Relaxed structures: NaS

In NaS, every Na atom was replaced by Li, K or Cs. Each began in the structure of NaS, and the atoms and the lattice relaxed within its symmetry.

NaS (P-6m2), relaxed in r2SCAN (VASP):
{"group": "P-6m2", "cell": {"a": 4.42, "c": 5.295}, "sites": [["Na", "1a", 0, 0, 0], ["Na", "1d", "1/3", "2/3", 0.5], ["S", "2i", "2/3", "1/3", 0.2031]]}

NaS (P-6m2), relaxed in PBEsol (VASP):
{"group": "P-6m2", "cell": {"a": 4.431, "c": 5.219}, "sites": [["Na", "1a", 0, 0, 0], ["Na", "1d", "1/3", "2/3", 0.5], ["S", "2i", "2/3", "1/3", 0.2069]]}

NaS (P-6m2), relaxed in LDA (SIESTA):
{"group": "P-6m2", "cell": {"a": 4.366, "c": 5.14}, "sites": [["Na", "1a", 0, 0, 0], ["Na", "1d", "1/3", "2/3", 0.5], ["S", "2i", "2/3", "1/3", 0.2125]]}

LiS (P-6m2), unstable to distortion according to a learned potential, relaxed in r2SCAN (VASP):
{"group": "P-6m2", "cell": {"a": 3.938, "c": 5.006}, "sites": [["Li", "1a", 0, 0, 0], ["Li", "1d", "1/3", "2/3", 0.5], ["S", "2i", "2/3", "1/3", 0.2133]]}

LiS (P-6m2), unstable to distortion according to a learned potential, relaxed in PBEsol (VASP):
{"group": "P-6m2", "cell": {"a": 3.917, "c": 4.926}, "sites": [["Li", "1a", 0, 0, 0], ["Li", "1d", "1/3", "2/3", 0.5], ["S", "2i", "2/3", "1/3", 0.2186]]}

LiS (P-6m2), unstable to distortion according to a learned potential, relaxed in LDA (SIESTA):
{"group": "P-6m2", "cell": {"a": 3.871, "c": 4.899}, "sites": [["Li", "1a", 0, 0, 0], ["Li", "1d", "1/3", "2/3", 0.5], ["S", "2i", "2/3", "1/3", 0.2263]]}

KS (P-6m2), relaxed in r2SCAN (VASP):
{"group": "P-6m2", "cell": {"a": 5.022, "c": 5.612}, "sites": [["K", "1a", 0, 0, 0], ["K", "1d", "1/3", "2/3", 0.5], ["S", "2i", "2/3", "1/3", 0.1908]]}

KS (P-6m2), relaxed in PBEsol (VASP):
{"group": "P-6m2", "cell": {"a": 4.983, "c": 5.493}, "sites": [["K", "1a", 0, 0, 0], ["K", "1d", "1/3", "2/3", 0.5], ["S", "2i", "2/3", "1/3", 0.195]]}

KS (P-6m2), relaxed in LDA (SIESTA):
{"group": "P-6m2", "cell": {"a": 4.903, "c": 5.32}, "sites": [["K", "1a", 0, 0, 0], ["K", "1d", "1/3", "2/3", 0.5], ["S", "2i", "2/3", "1/3", 0.2038]]}

CsS (P-6m2), relaxed in r2SCAN (VASP):
{"group": "P-6m2", "cell": {"a": 5.603, "c": 5.835}, "sites": [["Cs", "1a", 0, 0, 0], ["Cs", "1d", "1/3", "2/3", 0.5], ["S", "2i", "2/3", "1/3", 0.1824]]}

CsS (P-6m2), relaxed in PBEsol (VASP):
{"group": "P-6m2", "cell": {"a": 5.504, "c": 5.698}, "sites": [["Cs", "1a", 0, 0, 0], ["Cs", "1d", "1/3", "2/3", 0.5], ["S", "2i", "2/3", "1/3", 0.1864]]}
